Relaxed structures: TaC

Films of TaC with (11-20) faces were cut to different thicknesses. Each has the bulk's composition, and bare surfaces. The in-plane lattice was held at the bulk's, and all atoms relaxed.

The (11-20) surface of TaC (P-6m2), 6.1 Å film, relaxed in PBE (VASP):
8
Lattice="5.2914 0 0 0 2.8781 0 0 0 17.5794" pbc="T T F"
Ta 2.472 1.439 6.614
C 1.026 0 6.796
C 3.542 0 7.948
Ta 0.015 1.439 8.048
Ta 2.661 1.439 9.531
C 0.896 0 9.631
C 3.672 0 10.783
Ta 5.118 1.439 10.966

The (11-20) surface of TaC (P-6m2), 7.6 Å film, relaxed in PBE (VASP):
10
Lattice="5.2914 0 0 0 2.8781 0 0 0 19.1058" pbc="T T F"
Ta 2.471 1.439 6.627
C 1.016 0 6.736
C 3.539 0 7.968
Ta 0.033 1.439 8.022
C 0.884 0 9.553
Ta 2.638 1.439 9.553
C 3.539 0 11.137
Ta 0.033 1.439 11.084
C 1.016 0 12.37
Ta 2.471 1.439 12.478

The (11-20) surface of TaC (P-6m2), 9.2 Å film, relaxed in PBE (VASP):
12
Lattice="5.2914 0 0 0 2.8781 0 0 0 20.6323" pbc="T T F"
Ta 2.457 1.439 6.624
C 1.008 0 6.731
C 3.546 0 7.958
Ta 0.03 1.439 8.033
Ta 2.655 1.439 9.53
C 0.886 0 9.571
C 3.532 0 11.061
Ta 0.009 1.439 11.103
Ta 2.675 1.439 12.6
C 0.901 0 12.674
C 3.654 0 13.901
Ta 5.103 1.439 14.008

The (11-20) surface of TaC (P-6m2), 10.7 Å film, relaxed in PBE (VASP):
14
Lattice="5.2914 0 0 0 2.8781 0 0 0 22.1587" pbc="T T F"
Ta 2.468 1.439 6.634
C 1.015 0 6.738
C 3.545 0 7.967
Ta 0.029 1.439 8.027
Ta 2.636 1.439 9.544
C 0.882 0 9.565
C 3.538 0 11.079
Ta 0.003 1.439 11.079
C 0.882 0 12.594
Ta 2.636 1.439 12.615
Ta 0.029 1.439 14.132
C 3.545 0 14.191
C 1.015 0 15.42
Ta 2.468 1.439 15.524
